Computed properties of MnFePd3Ni3 (Amm2)

The starting structure is that of Ni3Fe (Pm-3m), with 1/2 of the Fe replaced by Mn and 1/2 of the Ni replaced by Pd in one ordered arrangement.

VASP relaxed the cell in PBE, with PBE PAW potentials (Mn_pv, Fe, Ni, Pd), a 500 eV cutoff, Gaussian smearing of 0.1 eV. A copy was also relaxed with the machine-learned potential MACE-MPA-0.

Computing times, on virtual CPUs of a shared server
Method | k-points | One run
PBE (VASP) | 10×7×7 | 3.5 min on 8 CPUs
MACE-MPA-0 | n/a | under 1 s on 1 CPU
One run is the wall time to compute the 8-atom cell from scratch, at fixed geometry with those k-points, plus any analysis of its bands, orbitals and charges, which differs between methods.

The density of states is a broadened average over interpolated bands, and can be 20% or more from the value at the Fermi level itself. The formation energy's elemental references include antiferromagnetic fcc Mn. The spins were started parallel, and another order may lie lower. The k-mesh alone can make changes of about 3% in the density of states, so its trend here is hardly resolved.

The crystal is orthorhombic (Amm2). Its primitive cell in POSCAR format:
MnFePd3Ni3
1.0
0 0 3.742
3.7812 3.7154 0
-3.7812 3.7154 0
Mn Fe Ni Pd
1 1 3 3
Direct
0 0.9974 0.9974
0 0.5049 0.5049
0.5 0.7439 0.7439
0.5 0.746 0.2552
0.5 0.2552 0.746
0 0.5092 0.9912
0 0.9912 0.5092
0.5 0.2521 0.2521

Property | PBE | MACE-MPA-0
Formation energy (eV/atom) | −0.107 | −0.095
Spin moment per atom (μB) | 1.20 | n/a
Volume per atom (Å³) | 13.14 | 13.28
Bulk modulus (GPa) | n/a | 166
Density of states at E_F (states/eV per atom) | 0.70 | n/a

It has no band gap in PBE, and the states at the Fermi level are mainly Ni d and Pd d.

At 0 K, MACE-MPA-0 finds no imaginary vibration in a supercell of 64 atoms.